Relaxed structures: Sn3Se5S

In a sheet of Sn3Se5S, every Sn atom was replaced by Ti or Zr. Each began in the structure of Sn3Se5S, and the atoms and the in-plane lattice relaxed within its symmetry.

A sheet of Ti3Se5S, relaxed in PBE (GPAW):
9
Lattice="6.0914 0 0 -3.0457 5.2753 0 0 0 16.1034" pbc="T T F"
Se 1.033 1.758 6.488
Se -2.039 3.532 6.488
Se 1.006 5.26 6.488
Ti -0.014 0.024 8.067
Ti 3.073 1.758 8.067
Ti -0.014 3.493 8.067
S -1.015 1.758 9.421
Se 2.03 0 9.609
Se 2.03 3.517 9.609

A sheet of Zr3Se5S, relaxed in PBE (GPAW):
9
Lattice="6.5346 0 0 -3.2673 5.6592 0 0 0 16.239" pbc="T T F"
Se 1.108 1.886 6.527
Se -2.188 3.789 6.527
Se 1.08 5.643 6.527
Zr -0.011 0.019 8.129
Zr 3.289 1.886 8.129
Zr -0.011 3.754 8.129
S -1.089 1.886 9.513
Se 2.178 0 9.714
Se 2.178 3.773 9.714

A sheet of Zr3Se5S, held on the lattice of Sn3Se5S, relaxed in PBE (GPAW):
9
Lattice="6.6401 0 0 -3.32 5.7505 0 0 0 16.1991" pbc="T T F"
Se 1.128 1.917 6.535
Se -2.224 3.852 6.535
Se 1.096 5.732 6.535
Zr -0.013 0.022 8.11
Zr 3.345 1.917 8.11
Zr -0.013 3.812 8.11
S -1.107 1.917 9.465
Se 2.213 0 9.666
Se 2.213 3.834 9.666
